Relaxed structures: LaAgCu

The outermost plane of La on both faces of a (110) film of LaAgCu was replaced by Sc, Y or Lu. The film has 12 atoms in its cell. They relaxed, at the in-plane lattice that an earlier step gave it.

A (110) film of LaAgCu, about 8 Å thick (on the ordered crystal's own axes), relaxed in PBEsol:
12
Lattice="5.4944 0.0001 0 -1.5978 6.0004 0 0 0 20.2277" pbc="T T F"
La 3.107 4.055 6.782
Ag 3.205 0.798 7.592
Cu 0.401 4.369 7.768
Ag 0.417 0.222 8.72
Cu 1.69 2.564 8.808
La 4.389 2.86 9.94
La 1.562 5.374 10.288
Cu -1.232 5.671 11.419
Ag 1.638 2.012 11.507
Cu 0.056 3.865 12.46
Ag 4.344 1.436 12.636
La 2.844 4.179 13.445

A (110) film of LaAgCu, about 8 Å thick (on the ordered crystal's own axes), with Sc for the outermost La, relaxed in PBEsol:
12
Lattice="5.4944 0.0001 0 -1.5978 6.0004 0 0 0 19.6624" pbc="T T F"
Sc 3.053 4.229 6.91
Ag 3.276 0.866 7.328
Cu 0.374 4.407 7.486
Ag 0.446 0.249 8.492
Cu 1.694 2.604 8.477
La 4.372 2.862 9.675
La 1.58 5.372 9.988
Ag 1.609 1.985 11.171
Cu -1.236 5.631 11.185
Cu 0.084 3.828 12.176
Ag 4.273 1.368 12.334
Sc 2.899 4.005 12.752

A (110) film of LaAgCu, about 8 Å thick (on the ordered crystal's own axes), with Y for the outermost La, relaxed in PBEsol:
12
Lattice="5.4944 0.0001 0 -1.5978 6.0004 0 0 0 19.6624" pbc="T T F"
Y 3.081 4.16 6.697
Ag 3.246 0.862 7.305
Cu 0.38 4.396 7.49
Ag 0.437 0.244 8.469
Cu 1.676 2.588 8.501
La 4.368 2.859 9.677
La 1.584 5.376 9.985
Ag 1.618 1.989 11.193
Cu -1.219 5.646 11.161
Cu 0.077 3.838 12.172
Ag 4.303 1.372 12.358
Y 2.871 4.074 12.965

A (110) film of LaAgCu, about 8 Å thick (on the ordered crystal's own axes), with Lu for the outermost La, relaxed in PBEsol:
12
Lattice="5.4944 0.0001 0 -1.5978 6.0004 0 0 0 19.6624" pbc="T T F"
Lu 3.064 4.164 6.784
Ag 3.247 0.864 7.295
Cu 0.365 4.37 7.479
Ag 0.438 0.236 8.452
Cu 1.676 2.579 8.513
La 4.369 2.85 9.692
La 1.583 5.384 9.971
Cu -1.218 5.655 11.149
Ag 1.617 1.997 11.21
Cu 0.092 3.864 12.183
Ag 4.302 1.37 12.368
Lu 2.888 4.07 12.878
